Relaxed structures: Li2AuAlAs2

The amount of Cd in Li2AuAlAs2 was varied, by putting it in place of one Li atom (10-fold site) in cells of 24 and 12 atoms. In each cell the atoms and the lattice relaxed.

Cd substituting for Li (10-fold site) in Li2AuAlAs2 (R3m), 12.5% Cd, relaxed in PBEsol (VASP) (doubtful):
{"group": "R3m", "cell": {"a": 8.641, "c": 20.767}, "sites": [["Al", "3a", 0, 0, 0.6267], ["Al", "9b", 0.1684, 0.3368, 0.9589], ["As", "3a", 0, 0, 0.5088], ["As", "3a", 0, 0, 0.9932], ["As", "9b", 0.1667, 0.3334, 0.3319], ["As", "9b", 0.1763, 0.3526, 0.842], ["Au", "3a", 0, 0, 0.1168], ["Au", "9b", 0.0153, 0.5077, 0.1238], ["Cd", "3a", 0, 0, 0.8449], ["Li", "3a", 0, 0, 0.388], ["Li", "9b", 0.0007, 0.5004, 0.3888], ["Li", "9b", 0.1696, 0.3391, 0.1951]]}

Cd substituting for Li (10-fold site) in Li2AuAlAs2 (R3m), 25% Cd, relaxed in PBEsol (VASP):
12
Lattice="2.1772 3.8852 -0.0236 -2.177 3.8851 -0.0235 2.1765 -1.3832 13.9749" pbc="T T T"
Au -0.014 2.937 0.385
Li 2.163 3.295 2.34
As -0.015 2.096 3.437
Al -0.015 4.651 4.209
Cd -0.015 2.253 6.134
As -0.014 4.716 6.836
Au 2.163 4.329 8.274
Li 2.162 1.587 9.442
As 2.162 4.024 10.75
Al -0.015 2.727 11.477
Li 2.163 4.15 13.457
As 2.163 -1.014 13.97
